Relaxed structures from a DFT study of interstitial N in Si (Fd-3m)

They can include metastable forms and reference structures, such as a clean host or a free molecule. Learned potentials proposed many of the starting structures, and made any amorphous part.

A periodic cell (NSi54, charge -3), relaxed in r2SCAN:
55
Lattice="8.1665 -8.1665 0 8.1665 0 8.1665 0 -8.1665 8.1665" pbc="T T T"
Si 7.495 -6.136 2.021
Si 4.754 -3.397 2.02
Si 2.157 -0.566 2.149
Si 8.845 -10.21 3.323
Si 6.125 -7.487 3.406
Si 3.402 -4.765 3.406
Si 7.503 -8.863 4.743
Si 2.026 -3.386 4.742
Si 4.762 -6.127 4.769
Si 10.1 -6.116 4.755
Si 7.503 -3.388 4.768
Si 4.774 -0.792 4.754
Si 8.879 -12.93 6.127
Si 6.126 -10.176 6.127
Si 11.568 -10.238 6.125
Si 3.395 -7.495 6.132
Si 8.819 -7.486 6.125
Si 6.13 -4.759 6.13
Si 10.29 -3.482 7.404
Si 7.404 -0.601 7.402
Si 7.478 -11.578 7.469
Si 4.751 -8.868 7.497
Si 10.218 -8.837 7.468
Si 2.02 -6.14 7.496
Si 7.507 -6.111 7.494
Si 4.778 -3.381 7.495
Si 12.931 -6.123 7.565
Si 11.565 -12.927 8.805
Si 8.848 -10.208 8.842
Si 6.129 -7.49 8.806
Si 8.847 -15.718 8.864
Si 6.125 -12.932 8.868
Si 3.34 -10.207 8.867
Si 14.356 -10.213 8.865
Si 11.57 -7.485 8.867
Si 8.841 -4.698 8.864
Si 4.763 -6.125 10.073
Si 10.215 -11.575 10.207
Si 12.941 -8.855 10.187
Si 7.479 -8.841 10.207
Si 10.199 -6.113 10.186
Si 7.363 -3.524 10.321
Si 8.809 -12.926 11.566
Si 6.13 -10.25 11.564
Si 11.563 -10.168 11.565
Si 8.886 -7.491 11.565
Si 11.82 -15.403 11.81
Si 14.028 -13.194 11.826
N 12.927 -14.296 12.949
Si 12.922 -11.454 12.924
Si 10.19 -8.864 12.935
Si 7.6 -6.133 12.925
Si 14.084 -15.444 14.074
Si 11.775 -13.133 14.077
Si 8.845 -10.211 14.353

A periodic cell (NSi54, charge -1), relaxed in r2SCAN:
55
Lattice="8.1665 -8.1665 0 8.1665 0 8.1665 0 -8.1665 8.1665" pbc="T T T"
N 8.745 -7.378 1.765
Si 4.848 -3.483 1.976
Si 1.853 -0.494 2.092
Si 7.575 -6.211 2.258
Si 8.818 -10.181 3.398
Si 3.432 -4.763 3.37
Si 6.082 -7.506 3.474
Si 2.055 -3.371 4.68
Si 4.731 -0.692 4.679
Si 7.443 -8.879 4.811
Si 4.757 -6.12 4.758
Si 10.237 -6.084 4.813
Si 7.486 -3.39 4.76
Si 8.836 -12.878 6.023
Si 11.566 -10.204 6.09
Si 3.432 -7.492 6.072
Si 8.841 -7.484 6.121
Si 6.123 -4.759 6.122
Si 6.084 -10.226 6.193
Si 2.084 -6.051 7.288
Si 7.413 -0.721 7.29
Si 7.489 -11.614 7.483
Si 4.697 -8.866 7.527
Si 10.21 -8.85 7.464
Si 7.482 -6.122 7.481
Si 12.976 -6.13 7.483
Si 4.755 -3.393 7.467
Si 10.229 -3.335 7.527
Si 0.978 -7.782 8.296
Si 11.539 -12.947 8.805
Si 8.847 -10.222 8.828
Si 14.308 -10.179 8.806
Si 6.106 -7.49 8.834
Si 11.582 -7.488 8.827
Si 8.849 -4.745 8.832
Si 6.271 -13.077 8.903
Si 3.36 -10.166 9.009
Si 10.196 -11.589 10.19
Si 7.48 -8.855 10.178
Si 12.949 -8.836 10.19
Si 4.736 -6.125 10.179
Si 10.218 -6.115 10.176
Si 7.486 -3.376 10.18
Si 14.267 -12.908 11.525
Si 6.127 -10.236 11.537
Si 11.579 -10.219 11.538
Si 8.85 -7.485 11.529
Si 11.538 -15.623 11.565
Si 8.867 -12.89 11.643
Si 12.926 -11.565 12.93
Si 10.213 -8.848 12.885
Si 7.473 -6.111 12.86
Si 14.239 -15.641 14.187
Si 8.86 -10.232 14.243
Si 11.588 -12.892 14.359

A periodic cell (NSi54, charge +1), relaxed in r2SCAN:
55
Lattice="8.1665 -8.1665 0 8.1665 0 8.1665 0 -8.1665 8.1665" pbc="T T T"
N 8.843 -7.491 1.737
Si 4.763 -3.404 1.969
Si 7.655 -6.296 2.288
Si 1.867 -0.515 2.289
Si 3.415 -4.754 3.343
Si 8.777 -10.242 3.469
Si 6.093 -7.555 3.467
Si 4.781 -6.086 4.708
Si 2.081 -3.391 4.71
Si 7.453 -3.412 4.706
Si 4.752 -0.716 4.706
Si 7.443 -8.891 4.855
Si 10.248 -6.086 4.857
Si 8.831 -12.884 6.019
Si 3.45 -7.498 6.018
Si 11.568 -10.203 6.111
Si 8.845 -7.488 6.137
Si 6.132 -4.765 6.111
Si 6.083 -10.249 6.209
Si 2.169 -5.995 7.273
Si 7.372 -0.8 7.271
Si 7.501 -11.618 7.5
Si 10.212 -8.853 7.475
Si 4.715 -8.83 7.498
Si 7.482 -6.12 7.475
Si 12.979 -6.146 7.496
Si 4.768 -3.4 7.454
Si 10.191 -3.354 7.498
Si 8.855 -15.648 8.196
Si 11.578 -12.923 8.842
Si 8.854 -10.222 8.832
Si 14.291 -10.209 8.839
Si 6.114 -7.479 8.831
Si 11.579 -7.493 8.831
Si 8.841 -4.753 8.831
Si 6.262 -13.071 8.892
Si 3.263 -10.07 8.893
Si 10.21 -11.574 10.192
Si 7.482 -8.852 10.162
Si 12.934 -8.848 10.189
Si 4.76 -6.126 10.191
Si 10.214 -6.12 10.163
Si 7.484 -3.401 10.189
Si 6.114 -10.219 11.505
Si 8.848 -7.485 11.51
Si 11.595 -15.587 11.632
Si 8.916 -12.905 11.633
Si 14.273 -12.913 11.551
Si 11.588 -10.226 11.55
Si 12.929 -11.571 12.941
Si 10.211 -8.842 12.857
Si 7.49 -6.124 12.858
Si 14.25 -15.637 14.181
Si 8.868 -10.251 14.18
Si 11.608 -12.893 14.376

A periodic cell (NSi54, charge -2, atomic moments summing to 0.5 μB), relaxed in r2SCAN:
55
Lattice="8.1665 -8.1665 0 8.1665 0 8.1665 0 -8.1665 8.1665" pbc="T T T"
Si 7.5 -6.14 2.028
Si 4.752 -3.393 2.027
Si 2.143 -0.581 2.143
Si 8.848 -10.21 3.338
Si 6.124 -7.487 3.405
Si 3.401 -4.764 3.403
Si 7.5 -8.859 4.742
Si 10.096 -6.121 4.749
Si 2.03 -3.391 4.744
Si 4.761 -6.127 4.763
Si 7.489 -3.401 4.755
Si 4.769 -0.795 4.75
Si 8.876 -12.925 6.129
Si 6.132 -10.178 6.128
Si 11.562 -10.235 6.129
Si 3.399 -7.492 6.131
Si 8.82 -7.491 6.128
Si 6.126 -4.763 6.129
Si 10.254 -3.45 7.435
Si 7.437 -0.636 7.434
Si 7.478 -11.577 7.472
Si 4.757 -8.862 7.49
Si 10.214 -8.84 7.472
Si 2.028 -6.134 7.489
Si 7.5 -6.117 7.489
Si 4.77 -3.39 7.488
Si 12.93 -6.126 7.632
Si 11.566 -12.93 8.812
Si 8.846 -10.209 8.843
Si 6.126 -7.489 8.812
Si 8.857 -15.702 8.858
Si 6.139 -12.92 8.889
Si 3.357 -10.2 8.86
Si 14.336 -10.222 8.86
Si 11.555 -7.5 8.888
Si 8.831 -4.715 8.86
Si 4.765 -6.124 10.097
Si 10.214 -11.576 10.203
Si 12.943 -8.86 10.194
Si 7.478 -8.842 10.203
Si 10.193 -6.112 10.193
Si 7.38 -3.505 10.318
Si 8.813 -12.925 11.56
Si 6.131 -10.245 11.559
Si 11.559 -10.171 11.559
Si 8.881 -7.495 11.559
Si 11.783 -15.441 11.785
Si 14.074 -13.146 11.794
Si 12.927 -11.446 12.916
Si 10.202 -8.851 12.922
Si 7.606 -6.128 12.915
N 12.934 -14.287 12.998
Si 14.043 -15.401 14.045
Si 11.824 -13.176 14.045
Si 8.845 -10.211 14.304

A periodic cell (NSi54, atomic moments summing to 0.4 μB), relaxed in r2SCAN:
55
Lattice="8.1665 -8.1665 0 8.1665 0 8.1665 0 -8.1665 8.1665" pbc="T T T"
N 8.819 -7.447 1.724
Si 4.767 -3.402 1.968
Si 7.63 -6.266 2.244
Si 1.84 -0.483 2.264
Si 3.413 -4.745 3.353
Si 8.783 -10.224 3.463
Si 6.109 -7.532 3.453
Si 4.785 -6.096 4.695
Si 2.057 -3.39 4.719
Si 7.462 -3.417 4.698
Si 4.752 -0.695 4.721
Si 7.435 -8.882 4.85
Si 10.242 -6.077 4.854
Si 8.828 -12.897 6.043
Si 3.454 -7.473 6.006
Si 11.568 -10.208 6.108
Si 8.843 -7.486 6.144
Si 6.124 -4.759 6.099
Si 6.078 -10.24 6.215
Si 2.134 -6.047 7.271
Si 7.411 -0.772 7.274
Si 7.492 -11.618 7.502
Si 10.215 -8.855 7.478
Si 4.697 -8.821 7.494
Si 7.473 -6.112 7.474
Si 12.979 -6.132 7.502
Si 4.764 -3.404 7.462
Si 10.184 -3.332 7.497
Si 0.969 -7.77 8.226
Si 11.558 -12.949 8.814
Si 8.848 -10.222 8.835
Si 14.308 -10.198 8.816
Si 6.107 -7.48 8.831
Si 11.582 -7.489 8.835
Si 8.839 -4.744 8.83
Si 6.247 -13.053 8.917
Si 3.243 -10.046 8.913
Si 10.206 -11.591 10.184
Si 7.477 -8.848 10.171
Si 12.95 -8.847 10.184
Si 4.747 -6.125 10.19
Si 10.211 -6.112 10.169
Si 7.481 -3.389 10.191
Si 14.266 -12.909 11.547
Si 6.108 -10.215 11.521
Si 11.586 -10.228 11.535
Si 8.847 -7.482 11.521
Si 11.58 -15.593 11.632
Si 8.894 -12.917 11.624
Si 12.924 -11.564 12.943
Si 10.215 -8.848 12.86
Si 7.479 -6.117 12.865
Si 14.26 -15.634 14.21
Si 8.842 -10.253 14.176
Si 11.599 -12.884 14.383

A periodic cell (NSi54, charge -1), relaxed in r2SCAN:
55
Lattice="8.1665 -8.1665 0 8.1665 0 8.1665 0 -8.1665 8.1665" pbc="T T T"
Si 4.638 -3.273 2.027
Si 1.995 -0.633 2.042
Si 7.28 -5.931 2.168
Si 8.863 -10.219 3.42
Si 6.149 -7.509 3.444
Si 3.402 -4.745 3.408
Si 4.799 -6.124 4.722
Si 7.483 -3.442 4.715
Si 7.503 -8.873 4.789
Si 10.232 -6.138 4.785
Si 2.029 -3.427 4.797
Si 4.792 -0.663 4.795
Si 3.501 -7.52 6.033
Si 11.593 -10.227 6.136
Si 8.877 -7.514 6.145
Si 6.144 -4.784 6.122
Si 8.874 -12.985 6.183
Si 6.165 -10.257 6.153
Si 2.191 -6.197 7.385
Si 7.564 -0.828 7.379
Si 7.491 -11.628 7.538
Si 4.793 -8.864 7.461
Si 10.237 -8.873 7.51
Si 7.507 -6.144 7.483
Si 12.994 -6.127 7.538
Si 4.792 -3.422 7.493
Si 10.224 -3.432 7.459
Si 8.978 -15.783 8.58
N 7.782 -14.631 8.842
Si 11.599 -12.983 8.833
Si 14.35 -10.23 8.836
Si 3.318 -10.126 8.818
Si 6.142 -7.507 8.849
Si 6.001 -12.805 8.931
Si 8.865 -10.243 8.864
Si 11.608 -7.502 8.863
Si 8.87 -4.782 8.85
Si 10.227 -11.628 10.198
Si 7.502 -8.87 10.209
Si 12.991 -8.862 10.202
Si 4.79 -6.147 10.219
Si 10.235 -6.14 10.209
Si 7.512 -3.426 10.218
Si 11.615 -10.253 11.535
Si 11.58 -15.664 11.586
Si 8.866 -12.958 11.597
Si 14.331 -12.967 11.593
Si 6.107 -10.203 11.573
Si 8.874 -7.511 11.57
Si 12.96 -11.6 12.935
Si 10.254 -8.892 12.889
Si 7.526 -6.162 12.954
Si 8.879 -10.312 14.193
Si 11.616 -12.972 14.319
Si 14.35 -15.676 14.351

A periodic cell (NSi54, charge -1), relaxed in r2SCAN:
55
Lattice="8.1665 -8.1665 0 8.1665 0 8.1665 0 -8.1665 8.1665" pbc="T T T"
Si 7.503 -6.124 2.005
Si 4.777 -3.384 2.028
Si 2.042 -0.682 2.016
Si 8.822 -10.216 3.366
Si 6.149 -7.482 3.385
Si 3.481 -4.723 3.481
Si 7.482 -3.342 4.642
Si 7.505 -8.833 4.748
Si 10.201 -6.091 4.731
Si 4.74 -0.632 4.728
Si 4.823 -6.121 4.774
Si 2.038 -3.356 4.755
Si 5.967 -4.484 5.976
Si 8.861 -12.916 6.111
Si 6.136 -10.203 6.102
Si 11.45 -10.05 6.115
Si 3.437 -7.483 6.119
Si 8.808 -7.408 6.118
N 6.778 -4.784 7.404
Si 4.625 -3.257 7.387
Si 7.487 -0.702 7.444
Si 7.504 -11.55 7.468
Si 4.785 -8.856 7.482
Si 10.147 -8.728 7.493
Si 2.052 -6.124 7.459
Si 12.95 -6.114 7.469
Si 10.21 -3.45 7.485
Si 7.637 -6.188 7.734
Si 8.849 -15.667 8.809
Si 6.14 -12.912 8.836
Si 11.598 -12.906 8.779
Si 14.298 -10.265 8.779
Si 3.396 -10.22 8.823
Si 8.864 -10.188 8.841
Si 6.158 -7.553 8.883
Si 11.613 -7.471 8.869
Si 9.024 -4.83 8.982
Si 4.79 -6.113 10.143
Si 7.513 -3.442 10.135
Si 10.243 -11.566 10.163
Si 7.518 -8.85 10.226
Si 12.986 -8.866 10.172
Si 10.359 -6.124 10.33
Si 11.564 -15.604 11.521
Si 8.854 -12.904 11.519
Si 14.319 -12.938 11.531
Si 11.596 -10.204 11.546
Si 6.119 -10.149 11.534
Si 8.896 -7.494 11.59
Si 12.958 -11.577 12.892
Si 10.234 -8.877 12.946
Si 7.508 -6.121 12.909
Si 14.301 -15.646 14.271
Si 11.589 -12.925 14.27
Si 8.843 -10.257 14.274

A periodic cell (NSi128, charge -1), relaxed in r2SCAN:
129
Lattice="10.8887 -10.8887 0 10.8887 0 10.8887 0 -10.8887 10.8887" pbc="T T T"
N 11.441 -10.075 1.809
Si 7.58 -6.219 2.036
Si 4.798 -3.438 2.005
Si 1.838 -0.477 2.104
Si 10.274 -8.913 2.308
Si 11.541 -12.901 3.416
Si 6.139 -7.49 3.41
Si 3.424 -4.751 3.392
Si 8.78 -10.215 3.513
Si 2.045 -3.374 4.728
Si 4.735 -0.685 4.729
Si 10.177 -11.584 4.822
Si 7.452 -8.836 4.823
Si 12.945 -8.817 4.821
Si 4.768 -6.12 4.756
Si 10.196 -6.091 4.824
Si 7.48 -3.407 4.756
Si 11.568 -15.615 6.084
Si 14.285 -12.925 6.118
Si 6.124 -10.224 6.145
Si 3.413 -7.485 6.116
Si 6.122 -4.762 6.128
Si 8.833 -12.942 6.182
Si 11.564 -10.203 6.15
Si 8.835 -7.475 6.163
Si 2.038 -6.085 7.427
Si 7.445 -0.677 7.428
Si 10.207 -14.316 7.511
Si 7.464 -11.582 7.535
Si 12.931 -11.571 7.498
Si 4.782 -8.854 7.468
Si 10.203 -8.843 7.512
Si 15.676 -8.847 7.512
Si 7.473 -6.112 7.514
Si 12.942 -6.103 7.535
Si 4.757 -3.397 7.484
Si 10.215 -3.42 7.468
Si 11.563 -18.326 8.763
Si 14.283 -15.653 8.835
Si 17.013 -12.922 8.835
Si 3.445 -10.218 8.801
Si 8.851 -15.682 8.878
Si 6.088 -12.929 8.903
Si 11.565 -12.934 8.857
Si 8.84 -10.209 8.87
Si 14.293 -10.205 8.856
Si 6.109 -7.487 8.858
Si 11.569 -7.48 8.869
Si 8.848 -4.749 8.858
Si 2.091 -8.778 10.03
Si 10.138 -0.731 10.031
Si 10.229 -17.053 10.223
Si 7.484 -14.31 10.224
Si 12.93 -14.298 10.211
Si 10.203 -11.577 10.224
Si 15.657 -11.569 10.211
Si 18.413 -8.868 10.223
Si 7.473 -8.845 10.222
Si 12.937 -8.843 10.224
Si 4.741 -6.125 10.215
Si 10.206 -6.113 10.223
Si 15.67 -6.122 10.224
Si 7.485 -3.381 10.214
Si 4.704 -11.583 10.27
Si 12.944 -3.343 10.27
Si 0.938 -10.466 11.056
Si 8.989 -18.517 11.611
Si 14.259 -18.393 11.556
Si 6.191 -15.719 11.601
Si 11.571 -15.662 11.574
Si 17.008 -15.647 11.562
Si 8.84 -12.941 11.583
Si 14.293 -12.933 11.569
Si 19.754 -12.899 11.556
Si 6.105 -10.209 11.576
Si 11.57 -10.21 11.575
Si 17.022 -10.211 11.574
Si 8.838 -7.478 11.575
Si 14.3 -7.48 11.583
Si 11.57 -4.744 11.576
Si 3.337 -12.864 11.731
Si 12.916 -17.03 12.941
Si 10.21 -14.301 12.939
Si 15.653 -14.293 12.934
Si 7.469 -11.574 12.933
Si 12.933 -11.573 12.934
Si 18.39 -11.556 12.941
Si 4.738 -8.849 12.931
Si 10.205 -8.844 12.93
Si 15.661 -8.85 12.938
Si 7.475 -6.115 12.933
Si 12.934 -6.108 12.932
Si 10.209 -3.378 12.931
Si 14.263 -21.071 14.305
Si 16.991 -18.366 14.281
Si 8.85 -15.667 14.299
Si 14.294 -15.667 14.288
Si 19.726 -15.63 14.281
Si 6.112 -12.952 14.28
Si 11.57 -12.934 14.295
Si 17.027 -12.935 14.288
Si 8.838 -10.208 14.282
Si 14.294 -10.21 14.295
Si 11.569 -7.477 14.283
Si 11.575 -18.307 14.402
Si 12.935 -14.302 15.649
Si 10.2 -11.57 15.646
Si 15.662 -11.575 15.649
Si 7.467 -8.843 15.633
Si 12.931 -8.839 15.646
Si 10.204 -6.107 15.632
Si 15.646 -17.016 15.673
Si 18.376 -14.286 15.674
Si 16.976 -21.097 16.973
Si 19.723 -18.363 16.982
Si 11.584 -15.652 17.034
Si 17.009 -15.65 17.029
Si 8.845 -12.94 17.005
Si 14.299 -12.938 17.005
Si 11.572 -10.211 16.997
Si 14.302 -18.362 17.07
Si 10.197 -8.837 18.332
Si 18.379 -17.019 18.38
Si 15.648 -14.288 18.396
Si 12.934 -11.574 18.356
Si 19.686 -21.091 19.652
Si 11.579 -12.972 19.691
Si 17.042 -18.379 19.768
Si 14.289 -15.616 19.792

A periodic cell (NSi128, charge +1), relaxed in r2SCAN:
129
Lattice="10.8887 -10.8887 0 10.8887 0 10.8887 0 -10.8887 10.8887" pbc="T T T"
N 11.566 -10.209 1.726
Si 7.559 -6.197 2.016
Si 4.691 -3.33 2.017
Si 10.375 -9.013 2.284
Si 1.874 -0.513 2.283
Si 6.146 -7.496 3.38
Si 3.392 -4.743 3.382
Si 11.523 -12.964 3.484
Si 8.813 -10.253 3.485
Si 4.779 -6.11 4.715
Si 7.472 -3.417 4.716
Si 7.475 -8.84 4.783
Si 10.202 -6.114 4.782
Si 2.047 -3.412 4.782
Si 4.773 -0.686 4.782
Si 10.178 -11.599 4.852
Si 12.961 -8.817 4.851
Si 11.551 -15.645 6.109
Si 14.29 -12.929 6.134
Si 6.131 -10.225 6.111
Si 3.414 -7.474 6.068
Si 8.848 -7.487 6.134
Si 6.125 -4.763 6.1
Si 8.819 -12.958 6.192
Si 11.569 -10.208 6.158
Si 4.792 -8.824 7.422
Si 2.063 -6.095 7.42
Si 10.187 -3.431 7.42
Si 7.457 -0.702 7.42
Si 10.209 -14.316 7.519
Si 7.461 -11.568 7.519
Si 12.935 -11.573 7.503
Si 10.204 -8.842 7.503
Si 15.678 -8.848 7.519
Si 7.48 -6.117 7.474
Si 12.929 -6.1 7.518
Si 4.771 -3.409 7.475
Si 11.554 -18.323 8.728
Si 3.453 -10.224 8.729
Si 14.292 -15.654 8.829
Si 17.016 -12.93 8.83
Si 6.123 -7.484 8.829
Si 8.846 -4.761 8.829
Si 8.845 -15.681 8.873
Si 6.096 -12.932 8.873
Si 11.57 -12.935 8.857
Si 8.842 -10.207 8.856
Si 14.297 -10.208 8.857
Si 11.569 -7.48 8.856
Si 2.155 -8.732 9.99
Si 10.096 -0.791 9.988
Si 10.236 -17.053 10.21
Si 7.478 -14.299 10.216
Si 12.939 -14.299 10.201
Si 10.207 -11.57 10.209
Si 15.66 -11.577 10.201
Si 4.725 -11.541 10.21
Si 18.414 -8.875 10.21
Si 7.479 -8.837 10.201
Si 12.932 -8.845 10.209
Si 4.763 -6.126 10.192
Si 10.199 -6.117 10.201
Si 15.661 -6.117 10.217
Si 7.489 -3.399 10.192
Si 12.902 -3.364 10.209
Si 11.57 -21.095 10.916
Si 9.012 -18.54 11.585
Si 14.291 -18.375 11.566
Si 6.125 -15.652 11.585
Si 11.579 -15.663 11.557
Si 17.014 -15.651 11.552
Si 8.844 -12.933 11.563
Si 14.301 -12.939 11.561
Si 19.74 -12.927 11.566
Si 3.238 -12.766 11.584
Si 6.114 -10.198 11.557
Si 11.569 -10.208 11.563
Si 17.025 -10.217 11.558
Si 8.838 -7.476 11.561
Si 14.295 -7.482 11.563
Si 11.559 -4.752 11.558
Si 12.928 -17.02 12.928
Si 10.21 -14.303 12.911
Si 15.66 -14.298 12.921
Si 7.474 -11.568 12.911
Si 12.936 -11.574 12.91
Si 18.383 -11.565 12.928
Si 4.757 -8.85 12.929
Si 10.203 -8.841 12.91
Si 15.665 -8.848 12.911
Si 7.478 -6.117 12.922
Si 12.929 -6.112 12.911
Si 10.211 -3.395 12.93
Si 17.001 -18.361 14.282
Si 8.857 -15.672 14.27
Si 14.304 -15.664 14.282
Si 19.722 -15.64 14.282
Si 6.105 -12.92 14.27
Si 11.572 -12.937 14.262
Si 17.026 -12.942 14.281
Si 8.84 -10.205 14.262
Si 14.299 -10.21 14.263
Si 11.567 -7.478 14.262
Si 14.325 -21.051 14.372
Si 11.615 -18.34 14.373
Si 12.931 -14.299 15.622
Si 10.203 -11.574 15.61
Si 15.662 -11.569 15.622
Si 7.478 -8.846 15.623
Si 12.936 -8.841 15.611
Si 10.208 -6.116 15.623
Si 15.653 -17.012 15.668
Si 18.374 -14.291 15.668
Si 17.007 -21.079 16.997
Si 19.721 -18.359 16.971
Si 11.587 -15.658 16.998
Si 17.013 -15.652 17.026
Si 8.836 -12.94 16.957
Si 14.307 -12.945 16.971
Si 11.569 -10.207 16.955
Si 14.32 -18.347 17.081
Si 12.934 -11.572 18.299
Si 10.205 -8.843 18.3
Si 18.382 -17.02 18.376
Si 15.645 -14.284 18.376
Si 19.684 -21.081 19.617
Si 11.585 -12.98 19.617
Si 17.042 -18.372 19.762
Si 14.294 -15.625 19.761

A periodic cell (NSi128, atomic moments summing to 0.4 μB), relaxed in r2SCAN:
129
Lattice="10.8887 -10.8887 0 10.8887 0 10.8887 0 -10.8887 10.8887" pbc="T T T"
N 11.543 -10.174 1.736
Si 7.559 -6.196 2.019
Si 4.7 -3.337 2.006
Si 10.356 -8.993 2.264
Si 1.85 -0.487 2.276
Si 6.143 -7.488 3.391
Si 3.398 -4.736 3.383
Si 11.52 -12.95 3.484
Si 8.817 -10.237 3.485
Si 4.772 -6.106 4.724
Si 7.468 -3.408 4.725
Si 7.478 -8.839 4.784
Si 10.201 -6.114 4.785
Si 2.046 -3.401 4.777
Si 4.764 -0.684 4.779
Si 10.169 -11.593 4.853
Si 12.956 -8.807 4.852
Si 11.558 -15.639 6.109
Si 14.287 -12.925 6.138
Si 6.138 -10.221 6.107
Si 3.411 -7.47 6.079
Si 8.845 -7.482 6.14
Si 6.122 -4.759 6.108
Si 8.815 -12.952 6.197
Si 11.566 -10.203 6.159
Si 4.8 -8.828 7.413
Si 2.05 -6.097 7.431
Si 10.191 -3.437 7.413
Si 7.46 -0.688 7.431
Si 10.207 -14.314 7.518
Si 7.454 -11.568 7.528
Si 12.93 -11.568 7.507
Si 10.202 -8.839 7.509
Si 15.677 -8.844 7.519
Si 7.477 -6.114 7.483
Si 12.93 -6.091 7.528
Si 4.766 -3.404 7.482
Si 3.459 -10.195 8.731
Si 11.558 -18.328 8.754
Si 14.287 -15.654 8.833
Si 17.016 -12.924 8.833
Si 6.117 -7.483 8.831
Si 8.846 -4.754 8.831
Si 8.846 -15.679 8.879
Si 6.085 -12.925 8.891
Si 11.567 -12.935 8.861
Si 8.836 -10.204 8.864
Si 14.297 -10.204 8.861
Si 11.566 -7.473 8.864
Si 2.134 -8.76 9.994
Si 10.122 -0.771 9.996
Si 10.228 -17.055 10.219
Si 7.474 -14.301 10.22
Si 12.935 -14.3 10.209
Si 10.203 -11.569 10.215
Si 15.662 -11.572 10.209
Si 4.703 -11.533 10.22
Si 18.417 -8.865 10.219
Si 7.471 -8.834 10.209
Si 12.931 -8.841 10.215
Si 4.752 -6.13 10.198
Si 10.197 -6.108 10.209
Si 15.664 -6.11 10.22
Si 7.492 -3.391 10.198
Si 12.896 -3.341 10.22
Si 0.928 -10.454 10.946
Si 17.012 -15.65 11.547
Si 9.004 -18.53 11.608
Si 14.273 -18.389 11.553
Si 6.133 -15.658 11.599
Si 11.573 -15.666 11.565
Si 8.838 -12.933 11.569
Si 14.299 -12.936 11.566
Si 19.751 -12.912 11.553
Si 3.219 -12.746 11.615
Si 6.106 -10.198 11.564
Si 11.567 -10.204 11.569
Si 17.028 -10.21 11.566
Si 8.834 -7.471 11.567
Si 14.296 -7.476 11.569
Si 11.56 -4.742 11.564
Si 12.923 -17.03 12.931
Si 10.206 -14.302 12.92
Si 15.661 -14.299 12.923
Si 7.469 -11.565 12.918
Si 12.934 -11.571 12.92
Si 18.392 -11.561 12.931
Si 4.746 -8.845 12.932
Si 10.2 -8.837 12.919
Si 15.664 -8.844 12.92
Si 7.473 -6.112 12.927
Si 12.928 -6.106 12.918
Si 10.206 -3.384 12.932
Si 16.996 -18.361 14.285
Si 8.851 -15.669 14.28
Si 14.3 -15.666 14.28
Si 19.722 -15.634 14.285
Si 6.099 -12.924 14.272
Si 11.568 -12.935 14.273
Si 17.028 -12.937 14.28
Si 8.836 -10.203 14.272
Si 14.298 -10.206 14.273
Si 11.566 -7.473 14.272
Si 14.313 -21.047 14.374
Si 11.599 -18.343 14.375
Si 12.933 -14.299 15.628
Si 10.201 -11.569 15.622
Si 15.662 -11.571 15.629
Si 7.474 -8.841 15.631
Si 12.932 -8.839 15.622
Si 10.203 -6.111 15.631
Si 15.65 -17.009 15.671
Si 18.37 -14.288 15.671
Si 17.002 -21.084 16.998
Si 19.723 -18.36 16.984
Si 11.584 -15.663 16.996
Si 17.01 -15.648 17.032
Si 8.833 -12.936 16.968
Si 14.3 -12.938 16.983
Si 11.568 -10.205 16.972
Si 14.314 -18.341 17.086
Si 12.932 -11.569 18.322
Si 10.202 -8.84 18.321
Si 18.379 -17.017 18.381
Si 15.643 -14.279 18.385
Si 19.691 -21.084 19.644
Si 11.558 -12.984 19.621
Si 17.041 -18.372 19.768
Si 14.288 -15.611 19.779
